Relaxed structures: AlPSSe3

In AlPSSe3, every S atom was replaced by O or Te. Each began in the structure of AlPSSe3, and the atoms and the lattice relaxed within its symmetry.

AlPSSe3 (P1), relaxed in OFR2 (VASP):
6
Lattice="5.6942 -0.0026 0.0153 0.0013 5.7784 0.0002 2.7479 2.878 4.5367" pbc="T T T"
Se 1.386 1.587 1.136
Se 4.31 4.157 1.138
P 5.716 2.901 2.317
S 6.929 4.162 3.411
Se 4.413 7.288 3.469
Al 8.434 2.877 4.549

AlPSSe3 (P1), relaxed in r2SCAN+D3(BJ) (our DFT code):
6
Lattice="5.6917 -0.0005 0.0186 0.0034 5.7648 -0.0026 2.7503 2.8701 4.555" pbc="T T T"
Se 1.376 1.584 1.144
Se 4.326 4.156 1.157
P 5.714 2.893 2.328
S 6.928 4.14 3.426
Se 4.411 7.277 3.468
Al 8.437 2.871 4.569

AlPSSe3 (P1), relaxed in PBEsol+D3 (SIESTA):
6
Lattice="5.5285 0.0179 0.0215 0.022 5.5728 0.0009 2.6828 2.7861 4.6417" pbc="T T T"
Se 1.449 1.523 1.168
Se 4.095 4.017 1.158
P 5.568 2.831 2.38
S 6.74 4.145 3.486
Se 4.335 6.944 3.564
Al 8.192 2.81 4.658

AlPOSe3 (P1), relaxed in PBEsol (our DFT code):
6
Lattice="5.4364 0.0364 -0.0653 0.0412 5.9265 0.0114 2.5817 2.9792 4.3343" pbc="T T T"
Se 1.298 1.782 0.893
Se 4.152 4.509 1.274
P 5.528 3.068 2.216
O 6.604 3.723 3.151
Se 4.218 7.602 3.293
Al 7.919 3.121 4.202

AlPOSe3 (P1), relaxed in OFR2 (VASP):
6
Lattice="5.4236 0.0482 -0.0669 0.0539 5.9202 0.0057 2.5811 2.9774 4.3478" pbc="T T T"
Se 1.301 1.762 0.904
Se 4.152 4.515 1.263
P 5.525 3.076 2.22
O 6.598 3.739 3.16
Se 4.218 7.609 3.29
Al 7.902 3.13 4.22

AlPOSe3 (P1), relaxed in r2SCAN+D3(BJ) (our DFT code):
6
Lattice="5.4094 0.0612 -0.0651 0.0681 5.9176 0.0085 2.5833 2.9841 4.3696" pbc="T T T"
Se 1.289 1.767 0.908
Se 4.172 4.541 1.293
P 5.518 3.086 2.235
O 6.587 3.721 3.174
Se 4.226 7.628 3.296
Al 7.89 3.153 4.242

AlPTeSe3 (P1), relaxed in PBEsol (our DFT code):
6
Lattice="5.9334 -0.0387 0.186 -0.0323 5.7436 -0.0102 2.9717 2.8343 4.8419" pbc="T T T"
Al 0.092 5.723 0.021
Se 1.498 1.598 1.198
Se 4.599 4.063 1.31
P 5.931 2.743 2.548
Se 4.547 7.1 3.643
Te 7.2 4.327 3.957

AlPTeSe3 (P1), relaxed in OFR2 (VASP):
6
Lattice="5.9793 -0.0323 0.189 -0.0264 5.809 -0.0001 3.0004 2.8782 4.8419" pbc="T T T"
Al 0.088 5.779 0.037
Se 1.466 1.597 1.208
Se 4.65 4.13 1.326
P 5.98 2.797 2.551
Se 4.601 7.229 3.672
Te 7.302 4.359 3.926

AlPTeSe3 (P1), relaxed in r2SCAN+D3(BJ) (our DFT code):
6
Lattice="5.993 -0.0292 0.1915 -0.0237 5.845 0.0119 3.0109 2.9072 4.8424" pbc="T T T"
Al 0.087 5.808 0.054
Se 1.437 1.608 1.215
Se 4.667 4.169 1.35
P 5.991 2.829 2.553
Se 4.631 7.306 3.698
Te 7.346 4.37 3.896

AlPTeSe3 (P1), relaxed in PBEsol+D3 (SIESTA):
6
Lattice="5.7456 -0.0496 0.1702 -0.0431 5.5975 -0.0065 2.8547 2.7584 4.9711" pbc="T T T"
Al 0.078 5.578 0.021
Se 1.541 1.548 1.226
Se 4.355 3.959 1.338
P 5.74 2.649 2.606
Se 4.346 6.831 3.734
Te 6.955 4.295 4.047
